Crystal record: In3AlP2 (Ibam)

This crystal was derived from Na3AlP2 (Ibam) by replacing Na by In.

How was it computed?
r2SCAN: meta-GGA DFT (our DFT code), gave the structure
PBEsol: plane-wave DFT (our DFT code), relaxed for itself
PET-OMAD-S: machine-learned potential, relaxed for itself

Computing times, on virtual CPUs of a shared AMD EPYC server
Method | k-points | One run
r2SCAN (our DFT code) | 7×7×7 | 1.9 min on 1 CPU
PBEsol (our DFT code) | 7×7×7 | 78 s on 1 CPU
HLE17 (VASP) | 7×7×7 | not given
r2SCAN+SOC (our DFT code) | 7×7×7 | 75 s on 4 CPUs
HSE06 (our DFT code) | 7×7×7 | 41 s on 16 CPUs
PET-OMAD-S | n/a | under 1 s on 1 CPU
One run is the wall time to compute the 12-atom cell from scratch, at fixed geometry with those k-points, plus any analysis of its bands, orbitals and charges, which differs between methods.

The cell's proportions changed by 34% as it relaxed. The formation energy's elemental references include orthorhombic P. The density of states is a broadened average over interpolated bands, and can be 20% or more from the value at the Fermi level itself.

Where are the atoms?
The crystal is orthorhombic (Ibam). Its primitive cell in fractional coordinates:
a, b, c = 7.679, 7.679, 7.679 Å; α, β, γ = 128.18°, 79.99°, 123.76°
In 0.75 0.75 0
In 0.25 0.25 0
In 0.836 0.8079 0.644
In 0.164 0.1921 0.356
In 0.664 0.3079 0.9719
In 0.336 0.6921 0.0281
Al 0.75 0.25 0.5
Al 0.25 0.75 0.5
P 0.1278 0.5827 0.7105
P 0.8722 0.4173 0.2895
P 0.3722 0.0827 0.4548
P 0.6278 0.9173 0.5452

What does the calculation predict?
Property | Method and value
Formation energy (eV/atom) | r2SCAN gives −0.091, PBEsol gives −0.025, PET-OMAD-S gives −0.017
Volume per atom (Å³) | r2SCAN gives 23.81, PBEsol gives 22.93, PET-OMAD-S gives 23.05
Density of states within 0.4 eV of E_F (states/eV per atom) | r2SCAN gives 0.25, PBEsol gives 0.25
Highest phonon at Γ (cm⁻¹) | r2SCAN gives 422, PBEsol gives 422, PET-OMAD-S gives 418

It has no band gap in r2SCAN, and the states at the Fermi level are mainly In p and P p. It has none in HSE06 either.

What is known of its stability?
At 0 K, r2SCAN finds a vibration that is very soft or unstable, though the hybrid HSE06 in our DFT code finds no imaginary vibration at the zone centre.